Relaxed structures: ZrRuSi

One point defect at a time was put into ZrRuSi: Si vacancy (next to 6 Ru and 3 Zr); Ru-on-Si antisite (next to 6 Ru and 3 Zr); Ru-on-Zr antisite (11-fold site). The perfect cell has 36 atoms. Its lattice was held, and the atoms relaxed.

ZrRuSi (Cc), relaxed in r2SCAN:
{"group": "Cc", "cell": {"a": 9.97, "b": 11.53, "c": 6.689, "beta": 132.14}, "sites": [["Ru", "4a", 0.2253, 0.1272, 0.1795], ["Ru", "4a", 0.2501, 0.25, 0.8374], ["Ru", "4a", 0.2749, 0.3729, 0.2291], ["Si", "4a", 0.0001, 0.2723, 0.8387], ["Si", "4a", 0.2443, 0.0825, 0.574], ["Si", "4a", 0.2555, 0.4175, 0.5853], ["Zr", "4a", 0.4999, 0.0313, 0.1083], ["Zr", "4a", 0.5, 0.4482, 0.1303], ["Zr", "4a", 0.5, 0.2473, 0.7499]]}

ZrRuSi (Cc), relaxed in PBEsol:
{"group": "Cc", "cell": {"a": 9.911, "b": 11.458, "c": 6.647, "beta": 132.12}, "sites": [["Ru", "4a", 0.2254, 0.1272, 0.1797], ["Ru", "4a", 0.2502, 0.25, 0.8375], ["Ru", "4a", 0.2747, 0.3728, 0.2289], ["Si", "4a", 0.0001, 0.2723, 0.8383], ["Si", "4a", 0.2443, 0.0826, 0.5741], ["Si", "4a", 0.2555, 0.4174, 0.5853], ["Zr", "4a", 0.4999, 0.0315, 0.1087], ["Zr", "4a", 0.5, 0.4484, 0.1301], ["Zr", "4a", 0.5, 0.2473, 0.7499]]}

ZrRuSi (Cc), relaxed in r2SCAN+SOC:
{"group": "Cc", "cell": {"a": 9.971, "b": 11.529, "c": 6.688, "beta": 132.13}, "sites": [["Ru", "4a", 0.2255, 0.1272, 0.1798], ["Ru", "4a", 0.2502, 0.25, 0.8374], ["Ru", "4a", 0.2746, 0.3728, 0.2289], ["Si", "4a", 0.0001, 0.2721, 0.8385], ["Si", "4a", 0.2444, 0.0826, 0.5742], ["Si", "4a", 0.2555, 0.4174, 0.5853], ["Zr", "4a", 0.4999, 0.0314, 0.1085], ["Zr", "4a", 0.5, 0.4484, 0.1303], ["Zr", "4a", 0.5, 0.2474, 0.7498]]}

A neutral Si vacancy (next to 6 Ru and 3 Zr) in ZrRuSi (Cc), 36-atom cell, relaxed in r2SCAN:
35
Lattice="-3.6966 5.7648 -3.3444 -3.6966 -5.7648 -3.3444 -7.3933 0 6.6889" pbc="T T T"
Ru -7.319 -1.44 -4.746
Ru -7.318 1.425 -4.746
Si -9.215 -0.007 -4.011
Si -5.631 -0.008 -3.797
Zr -5.575 -2.436 -2.489
Zr -5.575 2.421 -2.489
Ru -3.742 -0.007 -2.26
Ru -10.918 -0.007 -2.225
Ru -7.509 -0.008 -2.237
Ru -7.448 -4.349 -1.379
Ru -7.449 4.334 -1.379
Si -3.679 -1.944 -0.599
Si -3.68 1.93 -0.599
Si -11.072 -1.895 -0.511
Si -7.429 -1.872 -0.532
Si -11.072 1.881 -0.511
Si -7.429 1.858 -0.533
Zr -12.983 -0.007 0.008
Zr -5.505 -0.007 0.027
Zr -1.85 -0.007 -0.046
Zr -9.256 -0.007 0.534
Zr -5.553 -3.402 0.831
Zr -5.553 3.387 0.831
Zr -9.219 -3.33 0.889
Zr -9.219 3.316 0.888
Ru -11.337 -1.459 1.957
Ru -7.157 -1.444 1.987
Ru -11.338 1.444 1.957
Ru -7.158 1.429 1.987
Si -11.112 -3.818 2.772
Si -11.112 3.803 2.772
Si -5.441 -0.006 2.96
Zr -9.241 -2.105 3.976
Zr -9.241 2.089 3.975
Ru -7.366 -0.007 4.445

A neutral Si vacancy (next to 6 Ru and 3 Zr) in ZrRuSi (Cc), 36-atom cell, relaxed in PBEsol:
35
Lattice="-3.6756 5.7291 -3.3234 -3.6756 -5.7291 -3.3234 -7.3512 0 6.6469" pbc="T T T"
Ru -7.27 -1.429 -4.71
Ru -7.264 1.415 -4.711
Si -9.166 -0.002 -3.995
Si -5.589 -0.01 -3.746
Zr -5.537 -2.428 -2.466
Zr -5.537 2.41 -2.468
Ru -3.68 -0.008 -2.256
Ru -10.859 -0.007 -2.214
Ru -7.487 -0.007 -2.222
Ru -7.413 -4.322 -1.371
Ru -7.406 4.308 -1.371
Si -3.655 -1.928 -0.59
Si -3.656 1.914 -0.59
Si -11.009 -1.887 -0.512
Si -7.393 -1.866 -0.535
Si -11.009 1.872 -0.512
Si -7.392 1.852 -0.535
Zr -12.899 -0.008 0.017
Zr -5.483 -0.007 0.014
Zr -1.834 -0.007 -0.044
Zr -9.205 -0.007 0.494
Zr -5.526 -3.372 0.821
Zr -5.526 3.362 0.818
Zr -9.172 -3.316 0.88
Zr -9.172 3.3 0.881
Ru -11.242 -1.439 1.953
Ru -7.156 -1.426 1.975
Ru -11.243 1.424 1.954
Ru -7.153 1.412 1.975
Si -11.043 -3.799 2.759
Si -11.043 3.784 2.759
Si -5.425 -0.01 2.931
Zr -9.185 -2.114 3.966
Zr -9.185 2.099 3.966
Ru -7.343 -0.007 4.409

A neutral Ru-on-Si antisite (next to 6 Ru and 3 Zr) in ZrRuSi (Cc), 36-atom cell, relaxed in r2SCAN:
36
Lattice="-3.6966 5.7648 -3.3444 -3.6966 -5.7648 -3.3444 -7.3933 0 6.6889" pbc="T T T"
Ru -7.28 1.437 -4.751
Ru -7.562 -1.425 -4.743
Si -9.238 0.199 -4.047
Si -5.716 -0.13 -3.89
Zr -5.589 2.341 -2.551
Zr -5.578 -2.474 -2.478
Ru -3.924 -0.015 -2.263
Ru -10.898 0.008 -2.233
Ru -7.5 0.006 -2.247
Ru -7.526 -4.317 -1.387
Ru -7.274 4.341 -1.381
Si -3.698 -1.931 -0.595
Si -3.743 1.936 -0.583
Si -11.057 -1.91 -0.508
Si -7.399 -1.906 -0.53
Si -11.079 1.91 -0.511
Si -7.368 1.909 -0.516
Zr -1.868 0.017 -0.104
Zr -12.946 -0.018 0.019
Zr -5.538 -0.018 0.079
Zr -9.223 0.01 0.233
Zr -5.54 3.476 0.812
Zr -9.211 -3.346 0.876
Zr -5.522 -3.347 0.884
Zr -9.216 3.28 0.928
Ru -11.25 -1.416 1.987
Ru -7.187 -1.415 2.019
Ru -11.355 1.389 1.981
Ru -7.107 1.408 2.02
Si -11.087 -3.818 2.786
Ru -9.244 0.045 2.806
Si -11.122 3.817 2.788
Si -5.374 -0.081 2.93
Zr -9.24 -2.222 4.062
Zr -9.253 2.269 4.111
Ru -7.236 -0.009 4.46

A neutral Ru-on-Si antisite (next to 6 Ru and 3 Zr) in ZrRuSi (Cc), 36-atom cell, relaxed in PBEsol:
36
Lattice="-3.6756 5.7291 -3.3234 -3.6756 -5.7291 -3.3234 -7.3512 0 6.6469" pbc="T T T"
Ru -7.519 -1.417 -4.714
Ru -7.237 1.43 -4.723
Si -9.188 0.205 -4.028
Si -5.68 -0.135 -3.861
Zr -5.543 -2.463 -2.459
Zr -5.556 2.325 -2.532
Ru -3.883 -0.014 -2.252
Ru -10.828 0.008 -2.217
Ru -7.468 0.006 -2.234
Ru -7.488 -4.29 -1.379
Ru -7.235 4.314 -1.373
Si -3.675 -1.917 -0.588
Si -3.722 1.923 -0.578
Si -10.992 -1.901 -0.506
Si -7.357 -1.894 -0.53
Si -11.015 1.898 -0.508
Si -7.326 1.897 -0.514
Zr -1.857 0.017 -0.106
Zr -12.869 -0.019 0.015
Zr -5.509 -0.019 0.077
Zr -9.17 0.01 0.219
Zr -5.509 3.452 0.804
Zr -9.157 -3.323 0.873
Zr -5.49 -3.322 0.878
Zr -9.165 3.257 0.924
Ru -11.171 -1.403 1.976
Ru -7.162 -1.402 2.006
Ru -11.278 1.376 1.972
Ru -7.078 1.396 2.008
Si -11.021 -3.796 2.768
Ru -9.19 0.048 2.788
Si -11.06 3.794 2.772
Si -5.348 -0.084 2.92
Zr -9.188 -2.218 4.042
Zr -9.201 2.267 4.092
Ru -7.212 -0.007 4.43

A neutral Ru-on-Zr antisite (11-fold site) in ZrRuSi (Cc), 36-atom cell, relaxed in r2SCAN:
36
Lattice="-3.6966 5.7648 -3.3444 -3.6966 -5.7648 -3.3444 -7.3933 0 6.6889" pbc="T T T"
Ru -7.269 -1.382 -4.655
Ru -7.237 1.425 -4.665
Si -9.303 0.234 -3.922
Si -5.495 0.12 -3.502
Zr -5.511 -2.481 -2.425
Ru -5.467 2.411 -2.415
Ru -11.231 0.004 -2.279
Ru -3.461 -0.054 -2.207
Ru -7.529 0.022 -2.232
Ru -7.63 -4.34 -1.428
Ru -7.309 4.377 -1.374
Si -7.335 1.973 -0.678
Si -11.064 -1.93 -0.604
Si -7.465 -1.925 -0.6
Si -3.7 1.94 -0.618
Si -11.171 1.894 -0.543
Si -3.573 -2.032 -0.42
Zr -5.516 -0.026 -0.176
Zr -9.268 0.048 -0.046
Zr -1.806 -0.002 0.105
Zr -12.953 -0.072 0.164
Zr -5.541 3.499 0.675
Zr -9.284 -3.48 0.774
Zr -5.639 -3.244 0.913
Zr -9.272 3.25 0.911
Ru -7.626 -1.456 1.932
Ru -7.19 1.413 1.896
Ru -11.052 -1.435 1.998
Ru -11.237 1.402 1.992
Si -5.621 -0.269 2.639
Si -9.209 0.222 2.659
Si -11.039 -3.88 2.846
Si -11.156 3.727 2.92
Zr -9.235 -2.313 4.15
Zr -9.168 2.41 4.245
Ru -7.383 -0.046 4.434

A neutral Ru-on-Zr antisite (11-fold site) in ZrRuSi (Cc), 36-atom cell, relaxed in PBEsol:
36
Lattice="-3.6756 5.7291 -3.3234 -3.6756 -5.7291 -3.3234 -7.3512 0 6.6469" pbc="T T T"
Ru -7.265 -1.367 -4.629
Ru -7.186 1.416 -4.64
Si -9.241 0.246 -3.908
Si -5.468 0.093 -3.498
Zr -5.485 -2.47 -2.408
Ru -5.446 2.39 -2.406
Ru -11.136 0.002 -2.267
Ru -3.454 -0.052 -2.195
Ru -7.489 0.018 -2.219
Ru -7.585 -4.317 -1.419
Ru -7.258 4.348 -1.366
Si -7.292 1.954 -0.662
Si -10.997 -1.919 -0.592
Si -7.424 -1.918 -0.592
Si -3.687 1.929 -0.615
Si -11.104 1.88 -0.537
Si -3.554 -2.012 -0.431
Zr -5.487 -0.03 -0.166
Zr -9.212 0.045 -0.038
Zr -1.8 0.002 0.093
Zr -12.88 -0.073 0.155
Zr -5.511 3.479 0.677
Zr -9.226 -3.462 0.775
Zr -5.596 -3.221 0.912
Zr -9.217 3.23 0.91
Ru -7.572 -1.445 1.925
Ru -7.147 1.404 1.888
Ru -10.975 -1.424 1.985
Ru -11.182 1.396 1.98
Si -5.582 -0.267 2.64
Si -9.159 0.226 2.648
Si -10.978 -3.853 2.823
Si -11.097 3.713 2.893
Zr -9.181 -2.301 4.122
Zr -9.123 2.404 4.219
Ru -7.351 -0.045 4.406

A neutral Ru-on-Zr antisite (11-fold site) in ZrRuSi (Cc), 36-atom cell, relaxed in r2SCAN+SOC:
36
Lattice="-3.6975 5.7644 -3.3441 -3.6975 -5.7644 -3.3441 -7.395 0 6.6882" pbc="T T T"
Ru -7.27 -1.382 -4.655
Ru -7.236 1.426 -4.665
Si -9.304 0.236 -3.925
Si -5.498 0.117 -3.5
Zr -5.512 -2.483 -2.423
Ru -5.47 2.412 -2.416
Ru -11.228 0.004 -2.279
Ru -3.464 -0.055 -2.208
Ru -7.535 0.022 -2.232
Ru -7.632 -4.34 -1.428
Ru -7.31 4.376 -1.374
Si -7.337 1.972 -0.677
Si -11.067 -1.931 -0.604
Si -7.467 -1.925 -0.601
Si -3.701 1.94 -0.618
Si -11.174 1.894 -0.542
Si -3.573 -2.03 -0.42
Zr -5.517 -0.026 -0.177
Zr -9.271 0.047 -0.045
Zr -1.806 -0.001 0.103
Zr -12.956 -0.072 0.163
Zr -5.543 3.499 0.674
Zr -9.285 -3.48 0.774
Zr -5.64 -3.243 0.914
Zr -9.275 3.25 0.911
Ru -7.627 -1.455 1.933
Ru -7.191 1.412 1.897
Ru -11.054 -1.436 1.998
Ru -11.242 1.401 1.993
Si -5.622 -0.27 2.639
Si -9.212 0.223 2.659
Si -11.041 -3.879 2.845
Si -11.159 3.726 2.921
Zr -9.237 -2.312 4.15
Zr -9.17 2.409 4.245
Ru -7.384 -0.046 4.434
